Computed properties of V2Fe3Pt3 (C222)

V2Fe3Pt3 was built from VPt3 (I4/mmm) by replacing 50% of the Pt by Fe in an ordered pattern.

The geometry is from PBEsol (VASP, 500 eV cutoff) under symmetry constraints. Values from the machine-learned potential MACE-MPA-0 follow a separate relaxation.

Computing times, on virtual CPUs of a shared Intel Xeon server
Method | k-points | One run
PBEsol (VASP) | 9×9×7 | not given
SCAN+rVV10 (VASP) | 9×9×7 | not given
r2SCAN (GPAW) | 9×9×7 | 10 min on 8 CPUs
MACE-MPA-0 | n/a | under 1 s on 1 CPU
PBEsol+DMFT (w2dynamics) | 8×8×6 | not given
One run is the wall time to compute the 8-atom cell from scratch, at fixed geometry with those k-points, plus any analysis of its bands, orbitals and charges, which differs between methods. DMFT's k-points and times are for primitive cells, which can have fewer atoms, and one run covers its bands and all the iterations of its loop.

The spins were started parallel, and another order may lie lower.

Property | Method and value
Formation energy (eV/atom) | MACE-MPA-0 gives −0.342
Volume per atom (Å³) | MACE-MPA-0 gives 13.64
Bulk modulus (GPa) | MACE-MPA-0 gives 195

Dynamical mean-field theory (PBEsol+DMFT in w2dynamics; U = 6.6 eV and J = 0.82 eV on Fe d; U = 4.9 eV and J = 0.64 eV on V d) describes the paramagnet at 600 K. Such results depend on U and J. The paramagnet is a metal whose quasiparticles are damped, so its mass enhancement is rough. It has a mass enhancement of 3.1 and unscreened d moments of up to 1.7 μB.

At 0 K, MACE-MPA-0 finds no imaginary vibration in a supercell of 64 atoms.

The crystal is orthorhombic (C222). Its primitive cell in extended XYZ format, in Å:
8
Lattice="-1.8651 1.8651 3.7262 1.8651 -1.8651 3.7262 3.734 3.734 0" pbc="T T T"
V 3.696 3.696 0
V 1.905 1.905 3.726
Fe 3.684 3.684 3.726
Fe 1.917 1.917 0
Fe 3.733 1.868 1.863
Pt 0.001 1.866 1.863
Pt 1.866 0.001 1.863
Pt 1.868 3.733 1.863